Relaxed structures: AuAg12Sn3

In AuAg12Sn3, one Sn atom in 6 (site 1 of 2) was replaced by Zn or Ga. All runs used one cell of 32 atoms, in which the atoms and the lattice relaxed.

AuAg12Sn3 (Amm2), relaxed in HSE06:
{"group": "Amm2", "cell": {"a": 4.829, "b": 11.999, "c": 10.323}, "sites": [["Ag", "2a", 0, 0, 0.4168], ["Ag", "2a", 0, 0, 0.9155], ["Ag", "4d", 0, 0.1215, 0.6668], ["Ag", "4d", 0, 0.1264, 0.1672], ["Ag", "4e", 0.5, 0.1212, 0.8305], ["Ag", "4e", 0.5, 0.1268, 0.3342], ["Ag", "4e", 0.5, 0.246, 0.584], ["Au", "2b", 0.5, 0, 0.5817], ["Sn", "2b", 0.5, 0, 0.0893], ["Sn", "4d", 0, 0.2476, 0.4157]]}

Zn substituting for Sn (site 1 of 2) in AuAg12Sn3 (Amm2), 1 in 6, relaxed in r2SCAN:
32
Lattice="-4.8038 5.9113 -5.1126 4.8038 5.9113 -5.1126 4.8038 -5.9091 -5.1101" pbc="T T T"
Ag 4.804 4.45 -11.868
Ag 2.457 2.994 -11.054
Ag 7.151 2.994 -11.054
Au 2.397 5.913 -11.064
Ag 2.407 8.82 -11.09
Ag 0 0.003 -9.353
Ag 4.804 0.08 -9.352
Sn 0 2.98 -9.391
Ag 0 5.913 -9.367
Ag 4.804 5.855 -9.391
Zn 4.804 2.981 -9.342
Sn 0 8.842 -9.329
Ag 2.394 -1.427 -8.473
Ag 7.213 -1.427 -8.473
Ag 2.453 1.477 -8.501
Ag 7.154 1.477 -8.501
Ag 2.454 4.383 -8.547
Ag 2.406 7.402 -8.523
Ag 4.804 4.372 -6.895
Ag 4.804 -1.431 -6.833
Ag 0 1.435 -6.834
Ag 4.804 1.482 -6.84
Ag 0 4.431 -6.847
Ag 0 7.426 -6.752
Au 2.407 0.001 -5.952
Ag 2.397 2.909 -5.977
Sn -2.403 5.906 -6.02
Sn 2.403 5.906 -6.02
Sn 0 2.947 -4.254
Ag 2.35 -1.528 -3.435
Ag 2.398 1.491 -3.41
Ag 0 1.471 -1.734

Zn substituting for Sn (site 1 of 2) in AuAg12Sn3 (Amm2), 1 in 6, relaxed in PBEsol:
32
Lattice="-4.7486 5.8233 -5.0604 4.7486 5.8233 -5.0604 4.7486 -5.8251 -5.0625" pbc="T T T"
Ag 4.749 4.379 -11.754
Ag 2.38 8.695 -10.98
Ag 2.424 2.939 -10.949
Ag 7.074 2.939 -10.949
Au 2.367 5.825 -10.946
Ag 0 -0.002 -9.256
Ag 4.749 0.072 -9.261
Sn 0 2.926 -9.306
Zn 4.749 2.931 -9.265
Ag 0 5.825 -9.277
Ag 4.749 5.772 -9.3
Sn 0 8.718 -9.253
Ag 2.419 4.325 -8.464
Ag 2.368 -1.418 -8.379
Ag 7.129 -1.418 -8.379
Ag 2.42 1.455 -8.41
Ag 7.077 1.455 -8.41
Ag 2.377 7.284 -8.437
Ag 4.749 -1.417 -6.763
Ag 0 1.415 -6.766
Ag 4.749 1.457 -6.773
Ag 4.749 4.316 -6.83
Ag 0 4.369 -6.788
Ag 0 7.308 -6.698
Au 2.381 0.002 -5.886
Ag 2.369 2.871 -5.92
Sn -2.377 5.814 -5.937
Sn 2.377 5.814 -5.937
Sn 0 2.909 -4.222
Ag 2.329 -1.498 -3.403
Ag 2.371 1.46 -3.377
Ag 0 1.445 -1.72

Zn substituting for Sn (site 1 of 2) in AuAg12Sn3 (Amm2), 1 in 6, relaxed in HSE06:
32
Lattice="-4.8319 5.9546 -5.1404 4.8319 5.9546 -5.1404 4.8319 -5.9392 -5.1227" pbc="T T T"
Ag 4.832 4.492 -11.932
Ag 2.462 3.027 -11.1
Ag 7.202 3.027 -11.1
Au 2.413 5.959 -11.122
Ag 2.418 8.894 -11.135
Ag 0 0.015 -9.399
Ag 4.832 0.078 -9.395
Sn 0 3.017 -9.429
Zn 4.832 3.016 -9.375
Ag 4.832 5.911 -9.438
Ag 0 5.957 -9.415
Sn 0 8.896 -9.374
Ag 2.459 4.428 -8.578
Ag 2.421 7.464 -8.568
Ag 2.407 -1.428 -8.523
Ag 7.257 -1.428 -8.523
Ag 2.457 1.49 -8.541
Ag 7.207 1.49 -8.541
Ag 4.832 -1.439 -6.862
Ag 0 1.458 -6.858
Ag 4.832 1.499 -6.86
Ag 4.832 4.423 -6.902
Ag 0 4.464 -6.866
Ag 0 7.471 -6.793
Sn -2.414 5.959 -6.057
Sn 2.414 5.959 -6.057
Au 2.419 0.004 -5.982
Ag 2.414 2.94 -5.995
Sn 0 2.962 -4.275
Ag 2.373 -1.527 -3.438
Ag 2.411 1.51 -3.427
Ag 0 1.485 -1.736

Ga substituting for Sn (site 1 of 2) in AuAg12Sn3 (Amm2), 1 in 6, relaxed in r2SCAN:
32
Lattice="-4.7924 5.9566 -5.1098 4.7924 5.9566 -5.1098 4.7924 -5.9463 -5.098" pbc="T T T"
Ag 4.792 5.962 -14.444
Ag 4.792 4.5 -11.862
Ag 2.44 3.031 -11.053
Ag 7.145 3.031 -11.053
Au 2.392 5.969 -11.052
Ag 2.401 8.89 -11.084
Sn 0 3.007 -9.363
Ag 4.792 5.921 -9.371
Ag 0 5.963 -9.351
Ag 4.792 0.061 -9.336
Ga 4.792 3.01 -9.333
Sn 0 8.915 -9.33
Ag 2.392 -1.422 -8.463
Ag 7.192 -1.422 -8.463
Ag 2.438 1.486 -8.494
Ag 7.147 1.486 -8.494
Ag 2.441 4.425 -8.542
Ag 2.395 7.467 -8.519
Ag 4.792 4.405 -6.873
Ag 4.792 -1.437 -6.81
Ag 0 1.443 -6.819
Ag 4.792 1.475 -6.823
Ag 0 4.464 -6.832
Ag 0 7.48 -6.759
Ag 2.392 2.934 -5.975
Sn -2.402 5.949 -6.023
Sn 2.402 5.949 -6.023
Au 2.4 0.012 -5.942
Sn 0 2.963 -4.25
Ag 2.352 -1.532 -3.433
Ag 2.397 1.51 -3.41
Ag 0 1.489 -1.724

Ga substituting for Sn (site 1 of 2) in AuAg12Sn3 (Amm2), 1 in 6, relaxed in PBEsol:
32
Lattice="-4.7439 5.8482 -5.065 4.7439 5.8482 -5.065 4.7439 -5.8464 -5.063" pbc="T T T"
Ag 4.744 5.846 -14.32
Ag 4.744 4.406 -11.771
Ag 2.413 2.959 -10.964
Ag 7.074 2.959 -10.964
Ag 2.375 8.733 -10.991
Au 2.366 5.855 -10.95
Ag 4.744 0.058 -9.262
Sn 0 2.939 -9.303
Ga 4.744 2.946 -9.277
Ag 4.744 5.812 -9.302
Ag 0 5.853 -9.28
Sn 0 8.759 -9.271
Ag 2.41 4.349 -8.471
Ag 2.369 -1.416 -8.381
Ag 7.118 -1.416 -8.381
Ag 2.408 1.455 -8.412
Ag 7.08 1.455 -8.412
Ag 2.373 7.319 -8.445
Ag 4.744 -1.421 -6.759
Ag 0 1.419 -6.765
Ag 4.744 1.451 -6.772
Ag 4.744 4.341 -6.827
Ag 0 4.386 -6.788
Ag 0 7.334 -6.72
Au 2.378 0.007 -5.885
Ag 2.369 2.884 -5.926
Sn -2.377 5.837 -5.941
Sn 2.377 5.837 -5.941
Sn 0 2.919 -4.229
Ag 2.334 -1.499 -3.406
Ag 2.371 1.471 -3.38
Ag 0 1.458 -1.719

Ga substituting for Sn (site 1 of 2) in AuAg12Sn3 (Amm2), 1 in 6, relaxed in HSE06:
32
Lattice="-4.8171 6.0027 -5.1321 4.8171 6.0027 -5.1321 4.8171 -5.9837 -5.1101" pbc="T T T"
Ag 4.817 6.017 -14.513
Ag 4.817 4.541 -11.91
Ag 2.447 3.062 -11.087
Ag 7.187 3.062 -11.087
Au 2.406 6.017 -11.103
Ag 2.409 8.965 -11.117
Ag 4.817 0.059 -9.372
Sn 0 3.045 -9.396
Ga 4.817 3.046 -9.353
Ag 0 6.01 -9.39
Ag 4.817 5.974 -9.411
Sn 0 8.971 -9.359
Ag 2.449 4.464 -8.57
Ag 2.409 7.53 -8.554
Ag 2.403 -1.426 -8.508
Ag 7.231 -1.426 -8.508
Ag 2.445 1.5 -8.533
Ag 7.189 1.5 -8.533
Ag 4.817 4.456 -6.877
Ag 4.817 -1.446 -6.834
Ag 0 1.462 -6.844
Ag 4.817 1.493 -6.842
Ag 0 4.495 -6.847
Ag 0 7.532 -6.781
Sn -2.41 6 -6.056
Sn 2.41 6 -6.056
Au 2.412 0.014 -5.971
Ag 2.408 2.963 -5.985
Sn 0 2.978 -4.268
Ag 2.368 -1.539 -3.438
Ag 2.408 1.527 -3.422
Ag 0 1.505 -1.725
